Crystal record: Ir3Rh5 (P4/mmm)

The starting structure is a calculated one from the Alexandria database (agm003290742).

Structure relaxed by r2SCAN in our DFT code. Also run on that structure: the hybrid HSE06 (our DFT code). Relaxed separately: PBEsol (our DFT code) and the machine-learned potential MACE-MPA-0.

Computing times, on virtual CPUs of a shared AMD EPYC server
Method | k-points | One run
r2SCAN (our DFT code) | 13×13×2 | 48 s on 1 CPU
r2SCAN (VASP) | 13×13×2 | not given
PBEsol (our DFT code) | 13×13×2 | 32 s on 1 CPU
HSE06 (our DFT code) | 12×12×2 | 40 s on 6 CPUs
HISS (our DFT code) | 12×12×2 | 53 s on 6 CPUs
MACE-MPA-0 | n/a | under 1 s on 1 CPU
One run is the wall time to compute the 8-atom cell from scratch, at fixed geometry with those k-points, plus any analysis of its bands, orbitals and charges, which differs between methods.

HSE06 tends to make a metal's bands too wide and its moments too large, so a GGA is often nearer to measurement. The density of states is a broadened average over interpolated bands, and can be 20% or more from the value at the Fermi level itself.

Property | r2SCAN | HSE06 | PBEsol | MACE-MPA-0
Formation energy (eV/atom) | −0.015 | n/a | −0.015 | −0.014
Volume per atom (Å³) | 13.90 | n/a | 13.71 | 14.22
Bulk modulus (GPa) | n/a | n/a | 328 | 347
Density of states at E_F (states/eV per atom) | 1.06 | 0.83 | 1.08 | n/a
Shear modulus (GPa) | n/a | n/a | 201 | 180
Debye temperature from elasticity (K) | n/a | n/a | 481 | 460
Highest phonon at Γ (cm⁻¹) | n/a | n/a | 228 | 210

It has no band gap in r2SCAN, and the states at the Fermi level are mainly Rh d and Ir d. It has none in HSE06 or HISS either.

At 0 K, PBEsol finds no imaginary vibration at the zone centre.

data_Ir3Rh5
_symmetry_space_group_name_H-M 'P4/mmm'
_symmetry_Int_Tables_number 123
_cell_length_a 2.696
_cell_length_b 2.696
_cell_length_c 15.3
_cell_angle_alpha 90
_cell_angle_beta 90
_cell_angle_gamma 90
loop_
_atom_site_label
_atom_site_fract_x
_atom_site_fract_y
_atom_site_fract_z
Rh1 0 0 0
Rh2 0 0 0.2489
Rh3 0.5 0.5 0.3764
Ir1 0 0 0.5
Ir2 0.5 0.5 0.1259